Relaxed structures: CoCuSn4

In CoCuSn4, every Cu atom was replaced by Pd, Ag or Au. Each began in the structure of CoCuSn4, and the atoms and the lattice relaxed within its symmetry.

CoCuSn4 (P4/mmm), relaxed in LDA (VASP):
{"group": "P4/mmm", "cell": {"a": 4.37, "c": 6.222}, "sites": [["Co", "1a", 0, 0, 0], ["Cu", "1d", 0.5, 0.5, 0.5], ["Sn", "4i", 0, 0.5, 0.2418]]}

CoCuSn4 (P4/mmm), relaxed in mBEEF (VASP):
{"group": "P4/mmm", "cell": {"a": 4.404, "c": 6.255}, "sites": [["Co", "1a", 0, 0, 0], ["Cu", "1d", 0.5, 0.5, 0.5], ["Sn", "4i", 0, 0.5, 0.2416]]}

CoCuSn4 (P4/mmm), relaxed in HSE03 (our DFT code):
{"group": "P4/mmm", "cell": {"a": 4.443, "c": 6.255}, "sites": [["Co", "1a", 0, 0, 0], ["Cu", "1d", 0.5, 0.5, 0.5], ["Sn", "4i", 0, 0.5, 0.2409]]}

CoPdSn4 (P4/mmm), relaxed in LDA (VASP):
{"group": "P4/mmm", "cell": {"a": 4.379, "c": 6.302}, "sites": [["Co", "1a", 0, 0, 0], ["Pd", "1d", 0.5, 0.5, 0.5], ["Sn", "4i", 0, 0.5, 0.2376]]}

CoPdSn4 (P4/mmm), relaxed in mBEEF (VASP):
{"group": "P4/mmm", "cell": {"a": 4.412, "c": 6.321}, "sites": [["Co", "1a", 0, 0, 0], ["Pd", "1d", 0.5, 0.5, 0.5], ["Sn", "4i", 0, 0.5, 0.2379]]}

CoPdSn4 (P4/mmm), relaxed in HSE06 (our DFT code):
{"group": "P4/mmm", "cell": {"a": 4.408, "c": 6.394}, "sites": [["Co", "1a", 0, 0, 0], ["Pd", "1d", 0.5, 0.5, 0.5], ["Sn", "4i", 0, 0.5, 0.2368]]}

CoPdSn4 (P4/mmm), relaxed in HSE03 (our DFT code):
{"group": "P4/mmm", "cell": {"a": 4.416, "c": 6.408}, "sites": [["Co", "1a", 0, 0, 0], ["Pd", "1d", 0.5, 0.5, 0.5], ["Sn", "4i", 0, 0.5, 0.2367]]}

CoAgSn4 (P4/mmm), unstable to distortion according to a learned potential, relaxed in mBEEF (VASP):
{"group": "P4/mmm", "cell": {"a": 4.45, "c": 6.641}, "sites": [["Ag", "1d", 0.5, 0.5, 0.5], ["Co", "1a", 0, 0, 0], ["Sn", "4i", 0, 0.5, 0.2269]]}

CoAgSn4 (P4/mmm), unstable to distortion according to a learned potential, relaxed in HSE06 (our DFT code):
{"group": "P4/mmm", "cell": {"a": 4.421, "c": 6.861}, "sites": [["Ag", "1d", 0.5, 0.5, 0.5], ["Co", "1a", 0, 0, 0], ["Sn", "4i", 0, 0.5, 0.2211]]}

CoAgSn4 (P4/mmm), unstable to distortion according to a learned potential, relaxed in HSE03 (our DFT code):
{"group": "P4/mmm", "cell": {"a": 4.431, "c": 6.872}, "sites": [["Ag", "1d", 0.5, 0.5, 0.5], ["Co", "1a", 0, 0, 0], ["Sn", "4i", 0, 0.5, 0.221]]}

CoAuSn4 (P4/mmm), relaxed in LDA (VASP):
{"group": "P4/mmm", "cell": {"a": 4.422, "c": 6.548}, "sites": [["Au", "1d", 0.5, 0.5, 0.5], ["Co", "1a", 0, 0, 0], ["Sn", "4i", 0, 0.5, 0.2291]]}

CoAuSn4 (P4/mmm), relaxed in mBEEF (VASP):
{"group": "P4/mmm", "cell": {"a": 4.458, "c": 6.535}, "sites": [["Au", "1d", 0.5, 0.5, 0.5], ["Co", "1a", 0, 0, 0], ["Sn", "4i", 0, 0.5, 0.2307]]}

CoAuSn4 (P4/mmm), relaxed in HSE03 (our DFT code):
{"group": "P4/mmm", "cell": {"a": 4.477, "c": 6.615}, "sites": [["Au", "1d", 0.5, 0.5, 0.5], ["Co", "1a", 0, 0, 0], ["Sn", "4i", 0, 0.5, 0.2285]]}

CoAgSn4 (P4/mmm), held on the lattice of CoCuSn4, relaxed in r2SCAN (our DFT code):
{"group": "P4/mmm", "cell": {"a": 4.428, "c": 6.284}, "sites": [["Ag", "1d", 0.5, 0.5, 0.5], ["Co", "1a", 0, 0, 0], ["Sn", "4i", 0, 0.5, 0.2328]]}

CoAgSn4 (P4/mmm), held on the lattice of CoCuSn4, relaxed in PBEsol (our DFT code):
{"group": "P4/mmm", "cell": {"a": 4.403, "c": 6.267}, "sites": [["Ag", "1d", 0.5, 0.5, 0.5], ["Co", "1a", 0, 0, 0], ["Sn", "4i", 0, 0.5, 0.2328]]}

CoAgSn4 (P4/mmm), held on the lattice of CoCuSn4, relaxed in LDA (VASP):
{"group": "P4/mmm", "cell": {"a": 4.37, "c": 6.222}, "sites": [["Ag", "1d", 0.5, 0.5, 0.5], ["Co", "1a", 0, 0, 0], ["Sn", "4i", 0, 0.5, 0.233]]}

CoAgSn4 (P4/mmm), held on the lattice of CoCuSn4, relaxed in mBEEF (VASP):
{"group": "P4/mmm", "cell": {"a": 4.404, "c": 6.255}, "sites": [["Ag", "1d", 0.5, 0.5, 0.5], ["Co", "1a", 0, 0, 0], ["Sn", "4i", 0, 0.5, 0.2327]]}

CoAgSn4 (P4/mmm), held on the lattice of CoCuSn4, relaxed in HSE06 (our DFT code):
{"group": "P4/mmm", "cell": {"a": 4.436, "c": 6.238}, "sites": [["Ag", "1d", 0.5, 0.5, 0.5], ["Co", "1a", 0, 0, 0], ["Sn", "4i", 0, 0.5, 0.2325]]}

CoAgSn4 (P4/mmm), held on the lattice of CoCuSn4, relaxed in HSE03 (our DFT code):
{"group": "P4/mmm", "cell": {"a": 4.443, "c": 6.255}, "sites": [["Ag", "1d", 0.5, 0.5, 0.5], ["Co", "1a", 0, 0, 0], ["Sn", "4i", 0, 0.5, 0.2323]]}
